Relaxed structures: PbC2O4

Biaxial strain was applied to PbC2O4 in the (010) plane. Positive strain is tensile. The atoms and the rest of the lattice relaxed, so that the only stress is the imposed one.

PbC2O4 (C2/c), -0.8% biaxial strain in the (010) plane, relaxed in r2SCAN+rVV10 (VASP):
{"group": "C2/c", "cell": {"a": 10.379, "b": 5.364, "c": 7.643, "beta": 122.7}, "sites": [["C", "8f", 0.1943, 0.3113, 0.5245], ["O", "8f", 0.0707, 0.1964, 0.4657], ["O", "8f", 0.2312, 0.4824, 0.1168], ["Pb", "4e", 0, 0.1782, 0.75]]}

PbC2O4 (C2/c), -0.8% biaxial strain in the (010) plane, relaxed in rev-vdW-DF2 (VASP):
{"group": "C2/c", "cell": {"a": 10.478, "b": 5.55, "c": 7.683, "beta": 123.88}, "sites": [["C", "8f", 0.1937, 0.3103, 0.5221], ["O", "8f", 0.0723, 0.1942, 0.4688], ["O", "8f", 0.2275, 0.4833, 0.1057], ["Pb", "4e", 0, 0.1725, 0.75]]}

PbC2O4 (C2/c), +0.8% biaxial strain in the (010) plane, relaxed in r2SCAN+rVV10 (VASP):
{"group": "C2/c", "cell": {"a": 10.547, "b": 5.264, "c": 7.766, "beta": 122.7}, "sites": [["C", "8f", 0.1959, 0.3124, 0.5259], ["O", "8f", 0.073, 0.1984, 0.4667], ["O", "8f", 0.2345, 0.4798, 0.12], ["Pb", "4e", 0, 0.1771, 0.75]]}

PbC2O4 (C2/c), +0.8% biaxial strain in the (010) plane, relaxed in rev-vdW-DF2 (VASP):
{"group": "C2/c", "cell": {"a": 10.647, "b": 5.443, "c": 7.807, "beta": 123.88}, "sites": [["C", "8f", 0.1954, 0.3114, 0.5237], ["O", "8f", 0.0744, 0.1961, 0.4694], ["O", "8f", 0.2314, 0.4808, 0.1102], ["Pb", "4e", 0, 0.1717, 0.75]]}

PbC2O4 (C2/c), +1.6% biaxial strain in the (010) plane, relaxed in r2SCAN+rVV10 (VASP):
{"group": "C2/c", "cell": {"a": 10.63, "b": 5.216, "c": 7.828, "beta": 122.7}, "sites": [["C", "8f", 0.1967, 0.313, 0.5265], ["O", "8f", 0.0741, 0.1994, 0.4672], ["O", "8f", 0.2361, 0.4787, 0.1216], ["Pb", "4e", 0, 0.1765, 0.75]]}

PbC2O4 (C2/c), +1.6% biaxial strain in the (010) plane, relaxed in rev-vdW-DF2 (VASP):
{"group": "C2/c", "cell": {"a": 10.731, "b": 5.392, "c": 7.869, "beta": 123.88}, "sites": [["C", "8f", 0.1963, 0.3119, 0.5245], ["O", "8f", 0.0755, 0.1972, 0.4695], ["O", "8f", 0.2333, 0.4798, 0.1126], ["Pb", "4e", 0, 0.1712, 0.75]]}

PbC2O4 (C2/c), +1.6% biaxial strain in the (010) plane, other dimensions held, relaxed in r2SCAN+rVV10 (VASP):
{"group": "C2/c", "cell": {"a": 10.63, "b": 5.315, "c": 7.828, "beta": 122.7}, "sites": [["C", "8f", 0.1964, 0.312, 0.5261], ["O", "8f", 0.0745, 0.1987, 0.4681], ["O", "8f", 0.2351, 0.4823, 0.1195], ["Pb", "4e", 0, 0.1703, 0.75]]}

PbC2O4 (C2/c), +1.6% biaxial strain in the (010) plane, other dimensions held, relaxed in rev-vdW-DF2 (VASP):
{"group": "C2/c", "cell": {"a": 10.731, "b": 5.496, "c": 7.869, "beta": 123.88}, "sites": [["C", "8f", 0.1959, 0.3111, 0.5239], ["O", "8f", 0.076, 0.1965, 0.4708], ["O", "8f", 0.2319, 0.4832, 0.1096], ["Pb", "4e", 0, 0.165, 0.75]]}
